Trigonal CsRbBr2Cl4 from first principles

This crystal was built from RbBrCl2 (R-3m) by making a 3 + 3 superlattice of Rb and Cs (0001) planes (on the ordered crystal's own axes).

Method
Structure relaxed by HSE06 in the program VASP. Relaxed separately: r2SCAN (VASP) and the machine-learned potential SevenNet-l3i5.

Computing times, on virtual CPUs of a shared AMD EPYC server
Method | k-points | One run
HSE06 (VASP) | 3×3×1 | 8.7 min on 16 CPUs
r2SCAN (VASP) | 5×5×1 | 3.9 min on 4 CPUs
mTASK (VASP) | 5×5×1 | 3.8 min on 6 CPUs
DD-RSH-CAM (VASP) | 3×3×1 | 6.8 min on 16 CPUs
SevenNet-l3i5 | n/a | under 1 s on 1 CPU
One run is the wall time to compute the 24-atom cell from scratch, at fixed geometry with those k-points, plus any analysis of its bands, orbitals and charges, which differs between methods. One run of DD-RSH-CAM (VASP) leaves out the run for its permittivity. Semilocal runs correct the energies, forces and stresses of HSE06 (VASP) for a coarse k-mesh, and a single run's time leaves them out.

The formation energy's elemental references include the Br2 molecule. The HSE06 k-mesh is coarse, which can put its gap about 0.05 eV off.

Structure
data_CsRbBr2Cl4
_symmetry_space_group_name_H-M 'P-3m1'
_symmetry_Int_Tables_number 164
_cell_length_a 6.297
_cell_length_b 6.297
_cell_length_c 23.614
_cell_angle_alpha 90
_cell_angle_beta 90
_cell_angle_gamma 120
loop_
_atom_site_label
_atom_site_fract_x
_atom_site_fract_y
_atom_site_fract_z
Cl1 0.3333 0.6667 0.0152
Cl2 0.6667 0.3333 0.48
Cl3 0.3333 0.6667 0.3184
Cl4 0.6667 0.3333 0.1867
Cl5 0 0 0.1515
Cl6 0 0 0.3533
Br1 0.6667 0.3333 0.0856
Br2 0.3333 0.6667 0.4189
Br3 0 0 0.2523
Cs1 0.3333 0.6667 0.1682
Rb1 0.6667 0.3333 0.3354
Cs2 0 0 0
Rb2 0 0 0.5

Stability
At 0 K, SevenNet-l3i5 finds a vibration that is very soft or unstable.

Properties
Property | HSE06 | r2SCAN | SevenNet-l3i5
Band gap (eV) | 3.80 | 2.63 | n/a
Formation energy (eV/atom) | −1.109 | −1.277 | −1.129
Volume per atom (Å³) | 33.78 | 32.10 | 35.18
Harmonic-mean electron mass (m_e) | n/a | 1.218 | n/a

In HSE06 the gap is indirect. The hybrid DD-RSH-CAM in the program VASP disagrees on the band gap, giving 5.43 eV.